MgHg2ZnSe4 (Aem2)

MgHg2ZnSe4 was built from Hg3ZnSe4 (I-42m) by replacing 33.3% of the Hg by Mg in an ordered pattern, then rearranging the Zn and Hg atoms into a pattern of space group Aem2.

We optimised the atoms and lattice with plane-wave PBEsol in VASP, keeping the symmetry. We then ran the hybrid HSE06 (VASP) on the result. For comparison we relaxed it with the machine-learned potential MACE-MPA-0.

Computing times, on virtual CPUs of a shared Intel Xeon server
Method | k-points | One run
PBEsol (VASP) | 4×4×3 | 3 min on 2 CPUs
r2SCAN (VASP) | 4×4×3 | 7.3 min on 4 CPUs
HSE06 (VASP) | 2×2×2 | 4 min on 12 CPUs
MACE-MPA-0 | n/a | under 1 s on 1 CPU
One run is the wall time to compute the 16-atom cell from scratch, at fixed geometry with those k-points, plus any analysis of its bands, orbitals and charges, which differs between methods.

Spin-orbit coupling is left out of the properties listed below, though the crystal holds Hg.

Band gap (eV): PBEsol gives 0.30, HSE06 gives 1.30
Formation energy (eV/atom): PBEsol gives −0.552, MACE-MPA-0 gives −0.584
Volume per atom (Å³): PBEsol gives 26.46, MACE-MPA-0 gives 28.03
Bulk modulus (GPa): MACE-MPA-0 gives 44

In PBEsol the gap is direct in this ordered cell; the valence edge is mainly Se p; the conduction edge is mainly Se s and Hg s.

At 0 K, MACE-MPA-0 finds no imaginary vibration at the zone centre. In PBEsol another ordering, of space group C2, lies 4 meV/atom lower.

The crystal is orthorhombic (Aem2). Its primitive cell in POSCAR format:
MgHg2ZnSe4
1.0
-2.9631 2.9631 6.0044
2.9631 -2.9631 6.0044
5.9494 5.9494 0
Hg Se Mg Zn
4 8 2 2
Direct
0.5001 0.5001 0.0167
0.0001 0.0001 0.4833
0.5006 0.0006 0.75
0.0006 0.5006 0.75
0.1141 0.6274 0.0152
0.6141 0.1274 0.4848
0.1405 0.1405 0.2401
0.616 0.616 0.7478
0.6274 0.1141 0.0152
0.1274 0.6141 0.4848
0.6405 0.6405 0.2599
0.116 0.116 0.7522
0.0005 0.0005 0.008
0.5005 0.5005 0.492
0.0007 0.5007 0.25
0.5007 0.0007 0.25